Computed properties of Hf4FePd3 (P4/mmm)

This crystal was derived from Zr4FeCu3 (P4/mmm) by replacing Zr by Hf, then replacing Cu by Pd.

How was it computed?
The DFT code relaxed the cell in PBEsol, with the DFT code's soft PAW datasets, plane waves to 420 eV, Gaussian smearing of 0.1 eV. A copy was also relaxed with the hybrid HSE06, the machine-learned potential SevenNet-l3i5 and r2SCAN.

Computing times, on virtual CPUs of a shared AMD EPYC server
Method | k-points | One run
PBEsol | 12×12×3 | 1.9 min on 1 CPU
r2SCAN | 12×12×3 | 2 min on 1 CPU
HSE06 | 10×10×3 | 72 s on 16 CPUs
SevenNet-l3i5 | n/a | under 1 s on 1 CPU
PBEsol+DMFT (w2dynamics) | 12×12×4 | not given
One run is the wall time to compute the 8-atom cell from scratch, at fixed geometry with those k-points, plus any analysis of its bands, orbitals and charges, which differs between methods. DMFT's k-points and times are for primitive cells, which can have fewer atoms, and one run covers its bands and all the iterations of its loop.

PBEsol: This metal's shear constants change too much with the k-mesh or smearing to give. HSE06 tends to make a metal's bands too wide and its moments too large, so a GGA is often nearer to measurement. The density of states is a broadened average over interpolated bands, and can be 20% or more from the value at the Fermi level itself. The spins were started parallel, and another order may lie lower.

Where are the atoms?
The crystal is tetragonal (P4/mmm). Its primitive cell in extended XYZ format, in Å:
8
Lattice="3.1824 0 0 0 3.1824 0 0 0 13.4558" pbc="T T T"
Fe 1.591 1.591 0
Pd 1.591 1.591 6.728
Pd 1.591 1.591 3.238
Pd 1.591 1.591 10.218
Hf 0 0 1.513
Hf 0 0 11.943
Hf 0 0 4.984
Hf 0 0 8.472

What does the calculation predict?
Property | PBEsol | HSE06 | SevenNet-l3i5 | r2SCAN
Formation energy (eV/atom) | −0.549 | n/a | −0.578 | −0.506
Spin moment per atom (μB) | 0.08 | 0.18 | n/a | 0.11
Volume per atom (Å³) | 17.03 | n/a | 17.68 | 17.53
Bulk modulus (GPa) | 165 | n/a | n/a | 155
Density of states at E_F (states/eV per atom) | 0.90 | 0.62 | n/a | 0.78
Highest phonon at Γ (cm⁻¹) | 197 | n/a | 153 | 197

It has no band gap in PBEsol. It has none in HSE06 either. Dynamical mean-field theory (PBEsol+DMFT in w2dynamics; U = 6.6 eV and J = 0.82 eV on Fe d; U = 5.1 eV and J = 0.7 eV on Pd d) describes the paramagnet at 600 K. Such results depend on U and J. The paramagnet is a Fermi liquid. It has a mass enhancement of 1.3 and no large unscreened d moment.

What is known of its stability?
At 0 K, SevenNet-l3i5 finds it unstable, with imaginary vibration in a supercell of 32 atoms (down to 82i cm⁻¹).